Relaxed structures: La2Zr2O7

In La2Zr2O7, one Zr atom in 8 was replaced by Ca or Au. All runs used one cell of 44 atoms, in which the atoms and the lattice relaxed.

Ca substituting for Zr in La2Zr2O7 (Fd-3m), 1 in 8, spin-polarized, relaxed in r2SCAN:
{"group": "P2/m", "cell": {"a": 7.65, "b": 7.698, "c": 10.882, "beta": 90.6}, "sites": [["Ca", "1g", 0.5, 0, 0.5], ["La", "1a", 0, 0, 0], ["La", "1d", 0.5, 0, 0], ["La", "1f", 0, 0.5, 0.5], ["La", "1h", 0.5, 0.5, 0.5], ["La", "4o", 0.2496, 0.2505, 0.7507], ["O", "2m", 0.2357, 0, 0.6001], ["O", "2m", 0.2481, 0, 0.8779], ["O", "2m", 0.2533, 0, 0.1715], ["O", "2n", 0.2442, 0.5, 0.3283], ["O", "2n", 0.2446, 0.5, 0.6258], ["O", "2n", 0.2489, 0.5, 0.9197], ["O", "4o", 0.0472, 0.294, 0.1241], ["O", "4o", 0.0566, 0.2048, 0.3781], ["O", "4o", 0.4567, 0.2927, 0.1221], ["O", "4o", 0.4711, 0.2299, 0.3668], ["Zr", "1b", 0, 0.5, 0], ["Zr", "1c", 0, 0, 0.5], ["Zr", "1e", 0.5, 0.5, 0], ["Zr", "4o", 0.2538, 0.2497, 0.2495]]}

Ca substituting for Zr in La2Zr2O7 (Fd-3m), 1 in 8, spin-polarized, relaxed in PBEsol:
{"group": "P2/m", "cell": {"a": 7.594, "b": 7.648, "c": 10.795, "beta": 90.66}, "sites": [["Ca", "1g", 0.5, 0, 0.5], ["La", "1a", 0, 0, 0], ["La", "1d", 0.5, 0, 0], ["La", "1f", 0, 0.5, 0.5], ["La", "1h", 0.5, 0.5, 0.5], ["La", "4o", 0.2493, 0.25, 0.7501], ["O", "2m", 0.2361, 0, 0.6009], ["O", "2m", 0.248, 0, 0.8778], ["O", "2m", 0.2532, 0, 0.1709], ["O", "2n", 0.2434, 0.5, 0.3302], ["O", "2n", 0.2448, 0.5, 0.626], ["O", "2n", 0.2489, 0.5, 0.9185], ["O", "4o", 0.0465, 0.2929, 0.1239], ["O", "4o", 0.0547, 0.2061, 0.3779], ["O", "4o", 0.458, 0.2914, 0.122], ["O", "4o", 0.4723, 0.2308, 0.3672], ["Zr", "1b", 0, 0.5, 0], ["Zr", "1c", 0, 0, 0.5], ["Zr", "1e", 0.5, 0.5, 0], ["Zr", "4o", 0.2546, 0.25, 0.2501]]}

Ca substituting for Zr in La2Zr2O7 (Fd-3m), 1 in 8, spin-polarized, relaxed in r2SCAN+D3(BJ)-ATM:
{"group": "P2/m", "cell": {"a": 7.633, "b": 7.683, "c": 10.858, "beta": 90.63}, "sites": [["Ca", "1g", 0.5, 0, 0.5], ["La", "1a", 0, 0, 0], ["La", "1d", 0.5, 0, 0], ["La", "1f", 0, 0.5, 0.5], ["La", "1h", 0.5, 0.5, 0.5], ["La", "4o", 0.2492, 0.2505, 0.7507], ["O", "2m", 0.236, 0, 0.5999], ["O", "2m", 0.248, 0, 0.8779], ["O", "2m", 0.2533, 0, 0.1715], ["O", "2n", 0.2444, 0.5, 0.3287], ["O", "2n", 0.2447, 0.5, 0.6259], ["O", "2n", 0.2488, 0.5, 0.9194], ["O", "4o", 0.0471, 0.2938, 0.124], ["O", "4o", 0.0561, 0.205, 0.378], ["O", "4o", 0.4569, 0.2925, 0.1221], ["O", "4o", 0.4714, 0.2297, 0.3669], ["Zr", "1b", 0, 0.5, 0], ["Zr", "1c", 0, 0, 0.5], ["Zr", "1e", 0.5, 0.5, 0], ["Zr", "4o", 0.254, 0.2497, 0.2497]]}

Au substituting for Zr in La2Zr2O7 (Fd-3m), 1 in 8, spin-polarized, relaxed in r2SCAN:
{"group": "P2/m", "cell": {"a": 7.684, "b": 7.619, "c": 10.789, "beta": 90.67}, "sites": [["Au", "1g", 0.5, 0, 0.5], ["La", "1a", 0, 0, 0], ["La", "1d", 0.5, 0, 0], ["La", "1f", 0, 0.5, 0.5], ["La", "1h", 0.5, 0.5, 0.5], ["La", "4o", 0.2478, 0.2482, 0.7499], ["O", "2m", 0.2366, 0, 0.599], ["O", "2m", 0.248, 0, 0.8782], ["O", "2m", 0.2519, 0, 0.1677], ["O", "2n", 0.2486, 0.5, 0.9219], ["O", "2n", 0.2501, 0.5, 0.6246], ["O", "2n", 0.2624, 0.5, 0.3305], ["O", "4o", 0.0458, 0.2932, 0.1262], ["O", "4o", 0.0533, 0.2087, 0.3778], ["O", "4o", 0.4601, 0.2935, 0.1273], ["O", "4o", 0.4632, 0.2, 0.3775], ["Zr", "1b", 0, 0.5, 0], ["Zr", "1c", 0, 0, 0.5], ["Zr", "1e", 0.5, 0.5, 0], ["Zr", "4o", 0.2526, 0.2482, 0.2505]]}

Au substituting for Zr in La2Zr2O7 (Fd-3m), 1 in 8, spin-polarized, relaxed in PBEsol:
{"group": "P2/m", "cell": {"a": 7.626, "b": 7.569, "c": 10.717, "beta": 90.72}, "sites": [["Au", "1g", 0.5, 0, 0.5], ["La", "1a", 0, 0, 0], ["La", "1d", 0.5, 0, 0], ["La", "1f", 0, 0.5, 0.5], ["La", "1h", 0.5, 0.5, 0.5], ["La", "4o", 0.247, 0.2485, 0.7502], ["O", "2m", 0.237, 0, 0.6], ["O", "2m", 0.248, 0, 0.8781], ["O", "2m", 0.2521, 0, 0.1661], ["O", "2n", 0.2484, 0.5, 0.9207], ["O", "2n", 0.2502, 0.5, 0.6246], ["O", "2n", 0.2626, 0.5, 0.3314], ["O", "4o", 0.0445, 0.2919, 0.1262], ["O", "4o", 0.0519, 0.2099, 0.3776], ["O", "4o", 0.4614, 0.2925, 0.1273], ["O", "4o", 0.4644, 0.201, 0.3774], ["Zr", "1b", 0, 0.5, 0], ["Zr", "1c", 0, 0, 0.5], ["Zr", "1e", 0.5, 0.5, 0], ["Zr", "4o", 0.253, 0.2481, 0.2505]]}

Au substituting for Zr in La2Zr2O7 (Fd-3m), 1 in 8, spin-polarized, relaxed in r2SCAN+D3(BJ)-ATM:
{"group": "P2/m", "cell": {"a": 7.667, "b": 7.605, "c": 10.769, "beta": 90.67}, "sites": [["Au", "1g", 0.5, 0, 0.5], ["La", "1a", 0, 0, 0], ["La", "1d", 0.5, 0, 0], ["La", "1f", 0, 0.5, 0.5], ["La", "1h", 0.5, 0.5, 0.5], ["La", "4o", 0.2475, 0.2483, 0.7499], ["O", "2m", 0.2369, 0, 0.5989], ["O", "2m", 0.248, 0, 0.8781], ["O", "2m", 0.252, 0, 0.1674], ["O", "2n", 0.2485, 0.5, 0.9217], ["O", "2n", 0.2502, 0.5, 0.6246], ["O", "2n", 0.2623, 0.5, 0.3307], ["O", "4o", 0.0456, 0.293, 0.1262], ["O", "4o", 0.0529, 0.2089, 0.3777], ["O", "4o", 0.4603, 0.2934, 0.1273], ["O", "4o", 0.4633, 0.2, 0.3775], ["Zr", "1b", 0, 0.5, 0], ["Zr", "1c", 0, 0, 0.5], ["Zr", "1e", 0.5, 0.5, 0], ["Zr", "4o", 0.2527, 0.2482, 0.2505]]}
